Relaxed structures: CuInTe2

In CuInTe2, one Cu atom in 8 was replaced by Ti or Mo. All runs used one cell of 32 atoms, in which the atoms and the lattice relaxed.

Ti substituting for Cu in CuInTe2 (I-42d), 1 in 8, spin-polarized, relaxed in r2SCAN (VASP):
{"group": "I-4", "cell": {"a": 8.896, "c": 25.161}, "sites": [["Cu", "2a", 0, 0, 0], ["Cu", "2c", 0, 0.5, 0.25], ["Cu", "2d", 0, 0.5, 0.75], ["Cu", "8g", 0.2422, 0.7518, 0.8732], ["In", "4e", 0, 0, 0.2517], ["In", "4f", 0, 0.5, 0.5022], ["In", "8g", 0.2439, 0.2483, 0.8721], ["Te", "8g", 0.0166, 0.7699, 0.9373], ["Te", "8g", 0.018, 0.7563, 0.433], ["Te", "8g", 0.0191, 0.2687, 0.6879], ["Te", "8g", 0.0191, 0.265, 0.1893], ["Ti", "2b", 0, 0, 0.5]]}

Ti substituting for Cu in CuInTe2 (I-42d), 1 in 8, spin-polarized, relaxed in PBEsol (Quantum ESPRESSO):
{"group": "I-4", "cell": {"a": 8.825, "c": 24.928}, "sites": [["Cu", "2a", 0, 0, 0], ["Cu", "2c", 0, 0.5, 0.25], ["Cu", "2d", 0, 0.5, 0.75], ["Cu", "8g", 0.2421, 0.7507, 0.8732], ["In", "4e", 0, 0, 0.251], ["In", "4f", 0, 0.5, 0.5018], ["In", "8g", 0.2455, 0.2492, 0.8727], ["Te", "8g", 0.0174, 0.7705, 0.9373], ["Te", "8g", 0.0198, 0.2691, 0.6882], ["Te", "8g", 0.0201, 0.2669, 0.1889], ["Te", "8g", 0.0212, 0.7615, 0.4338], ["Ti", "2b", 0, 0, 0.5]]}

Mo substituting for Cu in CuInTe2 (I-42d), 1 in 8, relaxed in r2SCAN (VASP):
{"group": "I-4", "cell": {"a": 8.88, "c": 25.035}, "sites": [["Cu", "2a", 0, 0, 0], ["Cu", "2c", 0, 0.5, 0.25], ["Cu", "2d", 0, 0.5, 0.75], ["Cu", "8g", 0.2416, 0.7478, 0.8732], ["In", "4e", 0, 0, 0.2498], ["In", "4f", 0, 0.5, 0.5005], ["In", "8g", 0.2493, 0.7505, 0.1262], ["Mo", "2b", 0, 0, 0.5], ["Te", "8g", 0.0145, 0.7682, 0.9372], ["Te", "8g", 0.0166, 0.2674, 0.6884], ["Te", "8g", 0.0194, 0.2674, 0.1879], ["Te", "8g", 0.0233, 0.7698, 0.4357]]}

Mo substituting for Cu in CuInTe2 (I-42d), 1 in 8, relaxed in PBEsol (Quantum ESPRESSO):
{"group": "I-4", "cell": {"a": 8.82, "c": 24.816}, "sites": [["Cu", "2a", 0, 0, 0], ["Cu", "2c", 0, 0.5, 0.25], ["Cu", "2d", 0, 0.5, 0.75], ["Cu", "8g", 0.2404, 0.7486, 0.8731], ["In", "4e", 0, 0, 0.2499], ["In", "4f", 0, 0.5, 0.5004], ["In", "8g", 0.2488, 0.2508, 0.3741], ["Mo", "2b", 0, 0, 0.5], ["Te", "8g", 0.0149, 0.7692, 0.9373], ["Te", "8g", 0.0175, 0.2684, 0.6883], ["Te", "8g", 0.0204, 0.2686, 0.1881], ["Te", "8g", 0.0265, 0.7707, 0.4359]]}
